Crystal record: BaSr5Sn2Te8 (Amm2)

BaSr5Sn2Te8 was built from Ba3SnS4 (Pmm2) by replacing S by Te, then replacing 83.3% of the Ba by Sr in an ordered pattern.

Structure relaxed by HSE06 in the program VASP. Relaxed separately: r2SCAN (VASP) and the machine-learned potential PET-OMAD-S.

Computing times, on virtual CPUs of a shared Intel Xeon server
Method | k-points | One run
HSE06 (VASP) | 2×2×1 | 7.7 min on 4 CPUs
r2SCAN (VASP) | 4×4×2 | 3 min on 12 CPUs
TASK (VASP) | 4×4×2 | 5.8 min on 4 CPUs
PBEsol0 (VASP) | 2×2×1 | 3.3 min on 6 CPUs
PET-OMAD-S | n/a | under 1 s on 1 CPU
One run is the wall time to compute the 16-atom cell from scratch, at fixed geometry with those k-points, plus any analysis of its bands, orbitals and charges, which differs between methods. Semilocal runs correct the energies, forces and stresses of HSE06 (VASP) for a coarse k-mesh, and a single run's time leaves them out.

Spin-orbit coupling is left out of the properties listed below, though the crystal holds Te. The HSE06 k-mesh is coarse, which can put its gap about 0.1 eV off.

{"space_group": "Amm2 (No. 38)", "abc_angstrom": [13.372, 9.403, 9.543], "angles": [90, 90, 90], "sites": [["Te", "4d", 0, 0.2499, 0.2613], ["Te", "4e", 0.5, 0.2514, 0.2882], ["Te", "4c", 0.2598, 0, 0.5127], ["Te", "4c", 0.2543, 0, 0.0127], ["Sn", "2b", 0.5, 0, 0.4972], ["Sn", "2b", 0.5, 0, 0.995], ["Sr", "2a", 0, 0, 0.0111], ["Ba", "2a", 0, 0, 0.5114], ["Sr", "8f", 0.2533, 0.25, 0.2636]]}

At 0 K, PET-OMAD-S finds no imaginary vibration in a supercell of 64 atoms. Its HSE06 energy of mixing from Ba3SnTe4 and Sr3SnTe4 in the Pmm2 structure is +7 meV/atom.

Property | HSE06 | r2SCAN | PET-OMAD-S
Band gap (eV) | 1.36 | 1.14 | n/a
Formation energy (eV/atom) | −1.516 | −1.577 | −1.353
Volume per atom (Å³) | 37.50 | 37.86 | 35.90
Bulk modulus (GPa) | n/a | n/a | 33

In HSE06 the gap is nearly direct in this ordered cell; the conduction edge is mainly Sn p. The hybrid PBEsol0 in the program VASP disagrees on the band gap, giving 2.04 eV.